Relaxed structures: InOF

In InOF, one In atom in 8 was replaced by Zn or Sn. All runs used one cell of 24 atoms, in which the atoms and the lattice relaxed.

InOF (Fddd), relaxed in PBE (VASP):
{"group": "Fddd", "origin": 2, "cell": {"a": 7.169, "b": 8.514, "c": 10.367}, "sites": [["F", "16d", 0, 0, 0.5], ["In", "16f", 0.125, 0.3256, 0.125], ["O", "16g", 0.125, 0.125, 0.2614]]}

Zn substituting for In in InOF (Fddd), 1 in 8, spin-polarized, relaxed in PBE (VASP):
24
Lattice="-0.0652 -4.219 -5.1881 0.0652 -4.219 5.1881 -7.0772 0 -0.0898" pbc="T T T"
O -0.055 -4.149 -3.788
F -2.814 -3.141 -3.816
In -5.275 -3.798 -2.737
In -1.807 -4.609 -2.571
F -6.349 -5.284 -1.558
O -3.624 -4.302 -1.434
O -5.324 -2.103 -1.333
F -0.996 -3.18 -1.177
F -2.613 -1.07 -1.208
O -1.834 -6.298 -1.098
In 0 -6.662 0
Zn -3.539 -6.009 -0.045
In -3.539 -2.619 -0.045
In 0 -1.661 0
O -5.243 -6.298 1.008
F -6.081 -3.18 1.088
F -4.464 -1.07 1.118
O -1.753 -2.103 1.243
O -3.453 -4.302 1.344
F -0.728 -5.284 1.469
In -5.27 -4.609 2.481
In -1.802 -3.798 2.647
O -7.022 -4.149 3.699
F -4.263 -3.141 3.727

Sn substituting for In in InOF (Fddd), 1 in 8, relaxed in PBE (VASP):
24
Lattice="-0.0218 -4.2696 -5.2033 0.0218 -4.2696 5.2033 -7.2207 0 -0.0302" pbc="T T T"
F -4.526 -5.29 -3.975
O -0.033 -4.251 -3.784
In -1.811 -4.697 -2.598
In -5.449 -3.867 -2.631
F -4.461 -7.389 -1.383
F -6.418 -5.355 -1.385
O -3.659 -4.347 -1.407
F -0.994 -3.199 -1.258
O -5.417 -2.148 -1.246
O -1.857 -6.41 -1.11
In 0 -6.834 0
Sn -3.61 -5.996 -0.015
In -3.61 -2.556 -0.015
In 0 -1.719 0
O -5.364 -6.41 1.08
F -6.227 -3.199 1.228
O -1.804 -2.148 1.216
F -2.76 -7.389 1.353
F -0.803 -5.355 1.355
O -3.562 -4.347 1.377
In -5.409 -4.697 2.568
In -1.772 -3.867 2.601
O -7.187 -4.251 3.754
F -2.695 -5.29 3.945
